Crystal record: Au2C2N2TeSe (P3m1)

Au2C2N2TeSe was modelled from CuCNS (P63mc) by making a 2 + 2 superlattice of S and Se (0001) planes, then replacing S by Te, then replacing Cu by Au.

Structure relaxed by r2SCAN in the program VASP. Also run on that structure: the hybrid HSE06 (VASP). Relaxed separately: PBEsol (VASP).

Computing times, on virtual CPUs of a shared Intel Xeon server
Method | k-points | One run
r2SCAN (VASP) | 6×6×1 | not given
r2SCAN (GPAW) | 6×6×1 | 20 min on 8 CPUs
PBEsol (VASP) | 6×6×1 | not given
LAK (VASP) | 6×6×1 | not given
MGGAC (VASP) | 6×6×1 | not given
SCAN0 (VASP) | 4×4×1 | not given
HSE06 (VASP) | 4×4×1 | not given
One run is the wall time to compute the 16-atom cell from scratch, at fixed geometry with those k-points, plus any analysis of its bands, orbitals and charges, which differs between methods.

A machine-learned potential finds that this structure, once disturbed, distorts and gains at least 44 meV per atom. Spin-orbit coupling is left out of the properties listed below, though the crystal holds Te. The formation energy's elemental references include diamond-cubic C.

The crystal is trigonal (P3m1). Its primitive cell in extended XYZ format, in Å:
16
Lattice="4.5337 0 0 -2.2668 3.9263 0 0 0 23.6937" pbc="T T T"
C 0 2.618 3.462
C 0 2.618 15.017
C 2.267 1.309 9.232
C 2.267 1.309 21.092
N 0 2.618 2.296
N 0 2.618 13.853
N 2.267 1.309 8.067
N 2.267 1.309 19.927
Se 0 2.618 5.29
Se 2.267 1.309 11.063
Te 0 2.618 17.07
Te 2.267 1.309 23.143
Au 0 2.618 23.623
Au 0 2.618 11.39
Au 2.267 1.309 5.752
Au 2.267 1.309 17.522

Property | Method and value
Band gap (eV) | r2SCAN gives 0.00, HSE06 gives 0.19, PBEsol gives 0.00
Formation energy (eV/atom) | r2SCAN gives 0.501, PBEsol gives 0.552
Volume per atom (Å³) | r2SCAN gives 26.36, PBEsol gives 25.41

It has no band gap in r2SCAN. SCAN0 typically makes a semiconductor's gap 0.7 eV too wide. The hybrid SCAN0 in the program VASP disagrees on the band gap, giving 0.79 eV.

At 0 K, the machine-learned potential MACE-MPA-0 finds a vibration that is very soft or unstable. In r2SCAN it is unstable against its elements.